Relaxed structures: HfPdBi

One point defect at a time was put into HfPdBi: Bi-on-Pd antisite; Bi-on-Hf antisite; Hf-on-Bi antisite. The perfect cell has 27 atoms. Its lattice was held, and the atoms relaxed.

A neutral Bi-on-Pd antisite in HfPdBi (I4mm), 27-atom cell, relaxed in PBE:
{"group": "I4mm", "cell": {"a": 10.133, "c": 11.72}, "sites": [["Bi", "2a", 0, 0, 0.6806], ["Bi", "2a", 0, 0, 0.9758], ["Bi", "8c", 0.175, 0.175, 0.1596], ["Bi", "8d", 0, 0.3293, 0.6656], ["Hf", "2a", 0, 0, 0.3363], ["Hf", "8c", 0.1819, 0.1819, 0.8653], ["Hf", "8d", 0, 0.3278, 0.353], ["Pd", "8c", 0.1508, 0.1508, 0.4793], ["Pd", "8d", 0, 0.3536, 0.9789]]}

A neutral Bi-on-Hf antisite in HfPdBi (I4mm), 27-atom cell, relaxed in PBE:
{"group": "I4mm", "cell": {"a": 10.133, "c": 11.72}, "sites": [["Bi", "2a", 0, 0, 0.046], ["Bi", "2a", 0, 0, 0.3364], ["Bi", "8c", 0.1666, 0.1666, 0.8242], ["Bi", "8d", 0, 0.3336, 0.3281], ["Hf", "8c", 0.1648, 0.1648, 0.5208], ["Hf", "8d", 0, 0.3274, 0.0243], ["Pd", "2a", 0, 0, 0.6468], ["Pd", "8c", 0.1824, 0.1824, 0.1555], ["Pd", "8d", 0, 0.3404, 0.6397]]}

A neutral Hf-on-Bi antisite in HfPdBi (I4mm), 27-atom cell, relaxed in PBE:
{"group": "I4mm", "cell": {"a": 10.133, "c": 11.72}, "sites": [["Bi", "8c", 0.1675, 0.1675, 0.1578], ["Bi", "8d", 0, 0.3146, 0.6659], ["Hf", "2a", 0, 0, 0.3463], ["Hf", "2a", 0, 0, 0.6789], ["Hf", "8c", 0.1695, 0.1695, 0.863], ["Hf", "8d", 0, 0.3307, 0.3543], ["Pd", "2a", 0, 0, 0.9736], ["Pd", "8c", 0.1515, 0.1515, 0.4816], ["Pd", "8d", 0, 0.3411, 0.9778]]}
